Relaxed structures: LaNi2P2

In LaNi2P2, every P atom was replaced by Si or Ge. Each began in the structure of LaNi2P2, and the atoms and the lattice relaxed within its symmetry.

LaNi2Si2 (I4/mmm), held on the lattice of LaNi2P2, relaxed in PBEsol (VASP):
{"group": "I4/mmm", "cell": {"a": 3.962, "c": 9.502}, "sites": [["La", "2a", 0, 0, 0], ["Ni", "4d", 0, 0.5, 0.25], ["Si", "4e", 0, 0, 0.3695]]}

LaNi2Si2 (I4/mmm), held on the lattice of LaNi2P2, relaxed in PBE (GPAW):
{"group": "I4/mmm", "cell": {"a": 4.011, "c": 9.68}, "sites": [["La", "2a", 0, 0, 0], ["Ni", "4d", 0, 0.5, 0.25], ["Si", "4e", 0, 0, 0.3694]]}
